Relaxed structures: CeYAg4In2

In CeYAg4In2, every Ag atom was replaced by Li, Cu or Au. Each began in the structure of CeYAg4In2, and the atoms and the lattice relaxed within its symmetry.

CeYLi4In2 (P4/mmm), held on the lattice of CeYAg4In2, spin-polarized, relaxed in PBEsol (VASP):
{"group": "P4/mmm", "cell": {"a": 4.903, "c": 6.956}, "sites": [["Ce", "1a", 0, 0, 0], ["In", "1b", 0, 0, 0.5], ["In", "1c", 0.5, 0.5, 0], ["Li", "4i", 0, 0.5, 0.2516], ["Y", "1d", 0.5, 0.5, 0.5]]}
